Nb2CrFe (P4/mmm)

Nb2CrFe was modelled from V2CrFe (P4/mmm; itself made from VMn by substitution) by replacing V by Nb.

VASP relaxed the cell in PBEsol, with PBE PAW potentials (Cr_pv, Fe, Nb_sv), a 500 eV cutoff, Gaussian smearing of 0.1 eV. A copy was also relaxed with the machine-learned potential SevenNet-0 and PBE (GPAW).

Computing times, on virtual CPUs of a shared server
Method | k-points | One run
PBEsol (VASP) | 13×13×7 | not given
PBE (GPAW) | 13×13×7 | 2.1 min on 6 CPUs
TPSS (VASP) | 13×13×7 | not given
SevenNet-0 | n/a | under 1 s on 1 CPU
One run is the wall time to compute the 4-atom cell from scratch, at fixed geometry with those k-points, plus any analysis of its bands, orbitals and charges, which differs between methods.

The density of states is a broadened average over interpolated bands, and can be 20% or more from the value at the Fermi level itself. The Fermi velocity is from interpolated bands, which at times puts it 10 to 20% too low. Bulk Nb2CrFe was computed with parallel spins. At its relaxed geometry under PBEsol, the lower of two antiparallel starts ends within 15 meV per magnetic atom, so the true order is left open.

The crystal is tetragonal (P4/mmm). Its primitive cell in JSON:
{"lattice_angstrom": [[3.0439, 0.0, 0.0], [0.0, 3.0439, 0.0], [0.0, 0.0, 6.049]], "species": ["Nb", "Nb", "Cr", "Fe"], "fractional": [[0.5, 0.5, 0.2507], [0.5, 0.5, 0.7493], [0.0, 0.0, 0.5], [0.0, 0.0, 0.0]]}

At 0 K, SevenNet-0 finds it unstable against strain.

Property | Method and value
Formation energy (eV/atom) | PBEsol gives −0.048, SevenNet-0 gives −0.104, PBE gives −0.041
Spin moment per atom (μB) | PBEsol gives 0.07, PBE gives 0.13
Volume per atom (Å³) | PBEsol gives 14.01, SevenNet-0 gives 14.36, PBE gives 14.56
Density of states at E_F (states/eV per atom) | PBEsol gives 0.68, PBE gives 0.77
Mean Fermi velocity (10⁵ m/s) | PBEsol gives 2.9, PBE gives 3.0

It has no band gap in PBEsol, and the states at the Fermi level are mainly Fe d and Cr d. All-electron PBE in the program Elk has no result, as it failed a test of convergence.